SrS2O6 (R3)

The starting structure is a calculated one from the Alexandria database (agm003495890).

The geometry is from HSE06+D3 (VASP, 520 eV cutoff) under symmetry constraints. Values from r2SCAN+D3(BJ) (our DFT code), the machine-learned potential MACE-MPA-0+D3(BJ) and r2SCAN+D3(BJ)-ATM (our DFT code) follow a separate relaxation.

Computing times, on virtual CPUs of a shared AMD EPYC server
Method | k-points | One run
HSE06+D3 (VASP) | 3×3×3 | not given
r2SCAN+D3(BJ) (our DFT code) | 5×5×5 | 31 s on 1 CPU
r2SCAN+D3(BJ)-ATM (our DFT code) | 5×5×5 | 18 s on 1 CPU
DD-r2SCANH (our DFT code) | 3×3×3 | 55 s on 1 CPU
HSE06+BSE (VASP) | 5×5×5 | not given
MACE-MPA-0+D3(BJ) | n/a | under 1 s on 1 CPU
One run is the wall time to compute the 9-atom cell from scratch, at fixed geometry with those k-points, plus any analysis of its bands, orbitals and charges, which differs between methods. One run of DD-r2SCANH (our DFT code) leaves out the run for its permittivity. Semilocal runs correct the energies, forces and stresses of HSE06+D3 (VASP) for a coarse k-mesh, and a single run's time leaves them out. The time of a method with +BSE in its name includes its semilocal bands and screening, but not the run whose gap it borrows.

The formation energy's elemental references include the S8 molecule. HSE06+D3 (VASP): In tests on layered crystals, this functional mostly had a layer's own lattice within 1%, but put the layers 2 to 3% too far apart. The HSE06+D3 k-mesh is coarse, which can put its gap about 0.05 eV off.

The crystal is trigonal, R3 (No. 146, hexagonal axes), with a = 5.910 Å, c = 16.954 Å. Its sites are O 9b (0.1417, 0.4016, 0.0837), 9b (0.2665, 0.1869, 0.2499); S 3a (0, 0, 0.2706), 3a (0, 0, 0.3966); Sr 3a (0, 0, 0.9999). Sr has 6 O at 2.51 to 2.52 Å; S has 3 O at 1.44 Å.

At 0 K, HSE06+D3 finds no imaginary vibration at the zone centre.

Property | HSE06+D3 | r2SCAN+D3(BJ) | MACE-MPA-0+D3(BJ) | r2SCAN+D3(BJ)-ATM
Band gap (eV) | 7.05 | 6.07 | n/a | 6.08
Formation energy (eV/atom) | n/a | −1.905 | −1.958 | −1.902
Volume per atom (Å³) | 19.00 | 18.57 | 18.65 | 18.74
Mean static permittivity | n/a | n/a | n/a | 3.6
Bulk modulus (GPa) | n/a | n/a | 18 | n/a
Harmonic-mean electron mass (m_e) | n/a | 0.923 | n/a | 0.926

The hybrid DD-r2SCANH in our DFT code disagrees on the band gap, giving 9.84 eV. Excitons were added by the Bethe-Salpeter equation (HSE06+BSE, in VASP), on r2SCAN bands moved rigidly to the gap of HSE06+D3. In tests, such excitons' binding energies lay 10 to 90% above those of published calculations. The ions are held still. In a polar crystal their screening weakens the real binding, at times severalfold if it is well under 1 eV. The equation's k-mesh and limited bands can put its refractive index 5% off, or 10% near the absorption edge. HSE06's gap is often 1 to 3 eV too narrow in a wide-gap crystal, and about 1 eV in a thin film, which puts the excitons too low by as much, and an index up to 15% too high. In HSE06+BSE, the lowest direct exciton's binding energy is 2.77 eV, the lowest bright exciton's energy is 5.45 eV and the mean refractive index at 589 nm is 1.58. The binding energy counts from the smallest direct gap, and that exciton is dark or weak.